Crystal record: W2HfMoS4Se4 (Pm)

This crystal was derived from WMoS2Se2 (Pm; itself made from MoSe2 by substitution) by replacing 50% of the Mo by Hf in an ordered pattern.

How was it computed?
r2SCAN+D3(BJ): meta-GGA DFT (VASP), gave the structure
PBE+D3(BJ): plane-wave DFT (GPAW), relaxed for itself

Computing times, on virtual CPUs of a shared server
Method | k-points | One run
r2SCAN+D3(BJ) (VASP) | 5×10×3 | not given
r2SCAN+D3(BJ) (GPAW) | 5×10×3 | 4.9 min on 8 CPUs
PBE+D3(BJ) (GPAW) | 5×10×3 | 2.9 min on 4 CPUs
r2SCAN+rVV10 (VASP) | 5×10×3 | not given
One run is the wall time to compute the 12-atom cell from scratch, at fixed geometry with those k-points, plus any analysis of its bands, orbitals and charges, which differs between methods.

The density of states is a broadened average over interpolated bands, and can be 20% or more from the value at the Fermi level itself. The orbitals' densities at the program's own Fermi level add up to more than the r2SCAN+D3(BJ) density of states. Two such values in three are over 10% too low, and some by half. The formation energy's elemental references include the S8 molecule.

What does the calculation predict?
Formation energy (eV/atom): r2SCAN+D3(BJ) gives −0.939, PBE+D3(BJ) gives −0.874
Volume per atom (Å³): r2SCAN+D3(BJ) gives 19.95, PBE+D3(BJ) gives 19.24
Density of states within 0.4 eV of E_F (states/eV per atom): r2SCAN+D3(BJ) gives 0.29, PBE+D3(BJ) gives 0.33

It has no band gap in r2SCAN+D3(BJ).

Where are the atoms?
The crystal is monoclinic (Pm). Its primitive cell in extended XYZ format, in Å:
12
Lattice="6.5558 0 -0.1917 0 3.3138 0 -3.1434 0 11.1139" pbc="T T T"
S 2.4 0 8.741
S -1.248 0 9.753
S 3.236 1.657 5.733
S 4.063 0 3.1
Se -0.164 1.657 6.88
Se 0.577 0 4.132
Se 4.647 1.657 0.326
Se 1.29 1.657 1.388
Hf 4.413 0 7.143
Mo 5.999 0 1.685
W 5.268 1.657 4.359
W 3.604 1.657 10.049